Relaxed structures: Ca2Sb2O7

In Ca2Sb2O7, one O atom in 28 (2-fold site) was replaced by P, S or Se. All runs used one cell of 44 atoms, in which the atoms and the lattice relaxed.

Ca2Sb2O7 (Imma), relaxed in HSE06:
{"group": "Imma", "cell": {"a": 7.302, "b": 10.221, "c": 7.477}, "sites": [["Ca", "4a", 0, 0, 0], ["Ca", "4c", 0.25, 0.25, 0.25], ["O", "4e", 0, 0.25, 0.8459], ["O", "8h", 0, 0.0935, 0.272], ["O", "16j", 0.2077, 0.1182, 0.5644], ["Sb", "4b", 0, 0, 0.5], ["Sb", "4d", 0.25, 0.25, 0.75]]}

P substituting for O (2-fold site) in Ca2Sb2O7 (Imma), 1 in 28, spin-polarized, relaxed in HSE06:
{"group": "Pmm2", "cell": {"a": 7.431, "b": 10.321, "c": 7.496}, "sites": [["Ca", "2e", 0.2497, 0, 0.7516], ["Ca", "2f", 0.2457, 0.5, 0.2386], ["Ca", "2g", 0, 0.2515, 0.9985], ["Ca", "2h", 0.5, 0.276, 0.5155], ["O", "1a", 0, 0, 0.1325], ["O", "1b", 0, 0.5, 0.8496], ["O", "1d", 0.5, 0.5, 0.6595], ["O", "2g", 0, 0.1593, 0.7264], ["O", "2g", 0, 0.3503, 0.2713], ["O", "2h", 0.5, 0.1632, 0.7717], ["O", "2h", 0.5, 0.3414, 0.229], ["O", "4i", 0.1939, 0.1365, 0.4232], ["O", "4i", 0.2068, 0.3699, 0.5686], ["O", "4i", 0.2911, 0.132, 0.055], ["O", "4i", 0.2935, 0.3701, 0.9392], ["P", "1c", 0.5, 0, 0.422], ["Sb", "2e", 0.2386, 0, 0.2395], ["Sb", "2f", 0.2479, 0.5, 0.7545], ["Sb", "2g", 0, 0.2539, 0.4985], ["Sb", "2h", 0.5, 0.25, 0.0013]]}

P substituting for O (2-fold site) in Ca2Sb2O7 (Imma), 1 in 28, spin-polarized, relaxed in PBEsol:
{"group": "Pmm2", "cell": {"a": 7.434, "b": 10.343, "c": 7.492}, "sites": [["Ca", "2e", 0.249, 0, 0.7523], ["Ca", "2f", 0.2455, 0.5, 0.2388], ["Ca", "2g", 0, 0.2513, 0.9988], ["Ca", "2h", 0.5, 0.2757, 0.5145], ["O", "1a", 0, 0, 0.1312], ["O", "1b", 0, 0.5, 0.8536], ["O", "1d", 0.5, 0.5, 0.6563], ["O", "2g", 0, 0.1581, 0.7287], ["O", "2g", 0, 0.3507, 0.2693], ["O", "2h", 0.5, 0.1618, 0.7687], ["O", "2h", 0.5, 0.3421, 0.2303], ["O", "4i", 0.1985, 0.1366, 0.4272], ["O", "4i", 0.2097, 0.3701, 0.5653], ["O", "4i", 0.2877, 0.1321, 0.0506], ["O", "4i", 0.2902, 0.3699, 0.9422], ["P", "1c", 0.5, 0, 0.4281], ["Sb", "2e", 0.2408, 0, 0.2391], ["Sb", "2f", 0.2479, 0.5, 0.7546], ["Sb", "2g", 0, 0.2539, 0.499], ["Sb", "2h", 0.5, 0.2499, 0.0005]]}

P substituting for O (2-fold site) in Ca2Sb2O7 (Imma), 1 in 28, spin-polarized, relaxed in r2SCAN:
{"group": "Pmm2", "cell": {"a": 7.441, "b": 10.332, "c": 7.5}, "sites": [["Ca", "2e", 0.2495, 0, 0.752], ["Ca", "2f", 0.2458, 0.5, 0.2392], ["Ca", "2g", 0, 0.2514, 0.9989], ["Ca", "2h", 0.5, 0.2758, 0.5152], ["O", "1a", 0, 0, 0.1313], ["O", "1b", 0, 0.5, 0.8509], ["O", "1d", 0.5, 0.5, 0.6586], ["O", "2g", 0, 0.1591, 0.7272], ["O", "2g", 0, 0.3507, 0.2706], ["O", "2h", 0.5, 0.1628, 0.7708], ["O", "2h", 0.5, 0.3415, 0.2297], ["O", "4i", 0.1944, 0.1368, 0.4238], ["O", "4i", 0.2077, 0.37, 0.5676], ["O", "4i", 0.2901, 0.1321, 0.0536], ["O", "4i", 0.2926, 0.37, 0.9402], ["P", "1c", 0.5, 0, 0.4231], ["Sb", "2e", 0.2389, 0, 0.2393], ["Sb", "2f", 0.248, 0.5, 0.7547], ["Sb", "2g", 0, 0.2542, 0.4987], ["Sb", "2h", 0.5, 0.25, 0.0011]]}

S substituting for O (2-fold site) in Ca2Sb2O7 (Imma), 1 in 28, relaxed in HSE06:
{"group": "Pmm2", "cell": {"a": 7.471, "b": 10.255, "c": 7.468}, "sites": [["Ca", "2e", 0.2473, 0, 0.2437], ["Ca", "2f", 0.2494, 0.5, 0.7492], ["Ca", "2g", 0, 0.2466, 0.9981], ["Ca", "2h", 0.5, 0.2339, 0.51], ["O", "1a", 0, 0, 0.8453], ["O", "1b", 0, 0.5, 0.1301], ["O", "1c", 0.5, 0, 0.6589], ["O", "2g", 0, 0.1498, 0.2712], ["O", "2g", 0, 0.3405, 0.7275], ["O", "2h", 0.5, 0.1566, 0.2287], ["O", "2h", 0.5, 0.3396, 0.7735], ["O", "4i", 0.191, 0.3655, 0.4249], ["O", "4i", 0.2081, 0.131, 0.5662], ["O", "4i", 0.293, 0.3683, 0.0604], ["O", "4i", 0.2931, 0.131, 0.9383], ["S", "1d", 0.5, 0.5, 0.411], ["Sb", "2e", 0.2494, 0, 0.7528], ["Sb", "2f", 0.2352, 0.5, 0.2423], ["Sb", "2g", 0, 0.246, 0.4987], ["Sb", "2h", 0.5, 0.2499, 0.002]]}

S substituting for O (2-fold site) in Ca2Sb2O7 (Imma), 1 in 28, relaxed in PBEsol:
{"group": "Pmm2", "cell": {"a": 7.486, "b": 10.27, "c": 7.46}, "sites": [["Ca", "2e", 0.247, 0, 0.2443], ["Ca", "2f", 0.2488, 0.5, 0.75], ["Ca", "2g", 0, 0.2465, 0.9983], ["Ca", "2h", 0.5, 0.2341, 0.5095], ["O", "1a", 0, 0, 0.8487], ["O", "1b", 0, 0.5, 0.1272], ["O", "1c", 0.5, 0, 0.656], ["O", "2g", 0, 0.1489, 0.2694], ["O", "2g", 0, 0.3416, 0.7297], ["O", "2h", 0.5, 0.1559, 0.2304], ["O", "2h", 0.5, 0.3409, 0.7711], ["O", "4i", 0.195, 0.3651, 0.4284], ["O", "4i", 0.2113, 0.1311, 0.5629], ["O", "4i", 0.2897, 0.3682, 0.0563], ["O", "4i", 0.2898, 0.1312, 0.9416], ["S", "1d", 0.5, 0.5, 0.4145], ["Sb", "2e", 0.2494, 0, 0.7528], ["Sb", "2f", 0.2359, 0.5, 0.2421], ["Sb", "2g", 0, 0.246, 0.499], ["Sb", "2h", 0.5, 0.25, 0.0017]]}

S substituting for O (2-fold site) in Ca2Sb2O7 (Imma), 1 in 28, relaxed in r2SCAN:
{"group": "Pmm2", "cell": {"a": 7.483, "b": 10.265, "c": 7.471}, "sites": [["Ca", "2e", 0.2473, 0, 0.244], ["Ca", "2f", 0.2492, 0.5, 0.7493], ["Ca", "2g", 0, 0.2468, 0.9984], ["Ca", "2h", 0.5, 0.2338, 0.51], ["O", "1a", 0, 0, 0.8466], ["O", "1b", 0, 0.5, 0.1286], ["O", "1c", 0.5, 0, 0.658], ["O", "2g", 0, 0.1493, 0.2706], ["O", "2g", 0, 0.3408, 0.7283], ["O", "2h", 0.5, 0.1564, 0.2295], ["O", "2h", 0.5, 0.34, 0.7727], ["O", "4i", 0.1917, 0.3653, 0.4257], ["O", "4i", 0.209, 0.131, 0.5652], ["O", "4i", 0.292, 0.3682, 0.0591], ["O", "4i", 0.2922, 0.1311, 0.9394], ["S", "1d", 0.5, 0.5, 0.4117], ["Sb", "2e", 0.2494, 0, 0.7529], ["Sb", "2f", 0.2352, 0.5, 0.2422], ["Sb", "2g", 0, 0.2458, 0.4988], ["Sb", "2h", 0.5, 0.25, 0.002]]}

Se substituting for O (2-fold site) in Ca2Sb2O7 (Imma), 1 in 28, relaxed in HSE06:
{"group": "Pmm2", "cell": {"a": 7.512, "b": 10.276, "c": 7.476}, "sites": [["Ca", "2e", 0.246, 0, 0.2423], ["Ca", "2f", 0.2479, 0.5, 0.7579], ["Ca", "2g", 0, 0.2449, 0.9976], ["Ca", "2h", 0.5, 0.228, 0.5134], ["O", "1a", 0, 0, 0.846], ["O", "1b", 0, 0.5, 0.1233], ["O", "1c", 0.5, 0, 0.6604], ["O", "2g", 0, 0.1478, 0.2712], ["O", "2g", 0, 0.3396, 0.7271], ["O", "2h", 0.5, 0.157, 0.229], ["O", "2h", 0.5, 0.3379, 0.7741], ["O", "4i", 0.1873, 0.3643, 0.4201], ["O", "4i", 0.2078, 0.1308, 0.567], ["O", "4i", 0.2927, 0.3685, 0.0574], ["O", "4i", 0.2932, 0.1305, 0.9391], ["Sb", "2e", 0.2489, 0, 0.7536], ["Sb", "2f", 0.2321, 0.5, 0.2394], ["Sb", "2g", 0, 0.2454, 0.4979], ["Sb", "2h", 0.5, 0.2497, 0.0026], ["Se", "1d", 0.5, 0.5, 0.4233]]}

Se substituting for O (2-fold site) in Ca2Sb2O7 (Imma), 1 in 28, relaxed in PBEsol:
{"group": "Pmm2", "cell": {"a": 7.524, "b": 10.293, "c": 7.468}, "sites": [["Ca", "2e", 0.2456, 0, 0.2428], ["Ca", "2f", 0.2467, 0.5, 0.7585], ["Ca", "2g", 0, 0.2447, 0.9978], ["Ca", "2h", 0.5, 0.2281, 0.5128], ["O", "1a", 0, 0, 0.8494], ["O", "1b", 0, 0.5, 0.1205], ["O", "1c", 0.5, 0, 0.6576], ["O", "2g", 0, 0.147, 0.2693], ["O", "2g", 0, 0.3407, 0.7295], ["O", "2h", 0.5, 0.1564, 0.2306], ["O", "2h", 0.5, 0.3393, 0.7713], ["O", "4i", 0.1916, 0.3639, 0.4239], ["O", "4i", 0.2109, 0.1307, 0.5638], ["O", "4i", 0.2892, 0.3683, 0.0533], ["O", "4i", 0.2899, 0.1307, 0.9424], ["Sb", "2e", 0.2489, 0, 0.7538], ["Sb", "2f", 0.2329, 0.5, 0.2392], ["Sb", "2g", 0, 0.2454, 0.4983], ["Sb", "2h", 0.5, 0.2497, 0.0021], ["Se", "1d", 0.5, 0.5, 0.4276]]}

Se substituting for O (2-fold site) in Ca2Sb2O7 (Imma), 1 in 28, relaxed in r2SCAN:
{"group": "Pmm2", "cell": {"a": 7.524, "b": 10.285, "c": 7.479}, "sites": [["Ca", "2e", 0.2461, 0, 0.2427], ["Ca", "2f", 0.2475, 0.5, 0.7576], ["Ca", "2g", 0, 0.2451, 0.998], ["Ca", "2h", 0.5, 0.228, 0.5133], ["O", "1a", 0, 0, 0.8472], ["O", "1b", 0, 0.5, 0.1217], ["O", "1c", 0.5, 0, 0.6596], ["O", "2g", 0, 0.1474, 0.2705], ["O", "2g", 0, 0.34, 0.7279], ["O", "2h", 0.5, 0.1568, 0.2297], ["O", "2h", 0.5, 0.3383, 0.7733], ["O", "4i", 0.188, 0.364, 0.4209], ["O", "4i", 0.2087, 0.1307, 0.5661], ["O", "4i", 0.2916, 0.3684, 0.0562], ["O", "4i", 0.2923, 0.1306, 0.9402], ["Sb", "2e", 0.2489, 0, 0.7539], ["Sb", "2f", 0.2321, 0.5, 0.2393], ["Sb", "2g", 0, 0.2452, 0.498], ["Sb", "2h", 0.5, 0.2497, 0.0026], ["Se", "1d", 0.5, 0.5, 0.4242]]}
